Crystal record: LiY2OsO6 (P21/c)

This crystal was modelled from LiLa2OsO6 (P21/c) by replacing La by Y.

Structure relaxed by PBEsol in the program VASP. Also run on that structure: the hybrid HSE06 (VASP). Relaxed separately: the machine-learned potential SevenNet-0.

Computing times, on virtual CPUs of a shared AMD EPYC server
Method | k-points | One run
PBEsol (VASP) | 4×4×3 | 3.8 min on 8 CPUs
HSE06 (VASP) | 3×2×2 | 29 min on 16 CPUs
SevenNet-0 | n/a | under 1 s on 1 CPU
One run is the wall time to compute the 20-atom cell from scratch, at fixed geometry with those k-points, plus any analysis of its bands, orbitals and charges, which differs between methods.

Spin-orbit coupling is left out of the properties listed below, though the crystal holds Os. The spins were started parallel, and another order may lie lower.

Monoclinic, P21/c (No. 14), with a = 5.243 Å, b = 5.681 Å, c = 9.109 Å, β = 124.1°
Li 2a (0, 0, 0)
O 4e (0.863, 0.317, 0.056), 4e (0.262, 0.296, 0.435), 4e (0.624, 0.454, 0.246)
Y 4e (0.224, 0.580, 0.247)
Os 2d (1/2, 0, 1/2)

Li has 6 O at 2.05 to 2.12 Å; Y has 8 O at 2.22 to 2.72 Å; Os has 6 O at 1.97 to 1.98 Å.

At 0 K, SevenNet-0 finds no imaginary vibration in a supercell of 80 atoms.

Property | Method and value
Band gap (eV) | PBEsol gives 0.09, HSE06 gives 2.06
Formation energy (eV/atom) | PBEsol gives −2.556, SevenNet-0 gives −2.487
Spin moment per atom (μB) | PBEsol gives 0.30, HSE06 gives 0.30
Volume per atom (Å³) | PBEsol gives 11.23, SevenNet-0 gives 11.75
Bulk modulus (GPa) | SevenNet-0 gives 104

The PBEsol gap is so narrow that the bands may be crossed or inverted.